Trigonal S3MoO12 from first principles

This crystal was modelled from W3MoO12 (R-3; itself made from WO3 by substitution) by replacing W by S.

Method
PBE: plane-wave DFT (VASP), gave the structure
PET-OMAD-S: machine-learned potential, relaxed for itself

Computing times, on virtual CPUs of a shared server
Method | k-points | One run
PBE (VASP) | 6×6×6 | 3.4 min on 2 CPUs
PET-OMAD-S | n/a | under 1 s on 1 CPU
One run is the wall time to compute the 16-atom cell from scratch, at fixed geometry with those k-points, plus any analysis of its bands, orbitals and charges, which differs between methods.

A machine-learned potential finds that this structure, once disturbed, distorts and gains at least 612 meV per atom. The formation energy's elemental references include the S8 molecule.

Structure
The crystal is trigonal (R-3). Its primitive cell in extended XYZ format, in Å:
16
Lattice="1.8554 2.9402 5.0926 1.8554 -5.8804 0 1.8554 2.9402 -5.0926" pbc="T T T"
O 3.891 1.518 -0.422
O 3.891 -0.393 1.526
O 2.165 2.346 -2.454
O 2.165 -3.298 -0.805
O 2.165 0.952 3.258
O 1.675 1.125 1.103
O 3.891 -1.125 -1.103
O 3.401 -0.952 -3.258
O 3.401 3.298 0.805
O 3.401 -2.346 2.454
O 1.675 0.393 -1.526
O 1.675 -1.518 0.422
Mo 2.783 0 0
S 0.928 1.47 -2.546
S 0.928 1.47 2.546
S 0.928 -2.94 0

Mo has 6 O at 1.93 Å; S has 4 O at 1.52 to 1.66 Å.

Properties
Property | PBE | PET-OMAD-S
Band gap (eV) | 1.16 | n/a
Formation energy (eV/atom) | −0.649 | n/a
Volume per atom (Å³) | 10.42 | 9.82
Bulk modulus (GPa) | n/a | 87
Harmonic-mean electron mass (m_e) | 1.249 | n/a
Harmonic-mean hole mass (m_e) | 1.51 | n/a

In PBE the gap is direct; the valence edge is mainly O p; the conduction edge is mainly Mo d and O p.

Stability
At 0 K, PET-OMAD-S finds it unstable, with imaginary vibration at the zone centre (down to 270i cm⁻¹).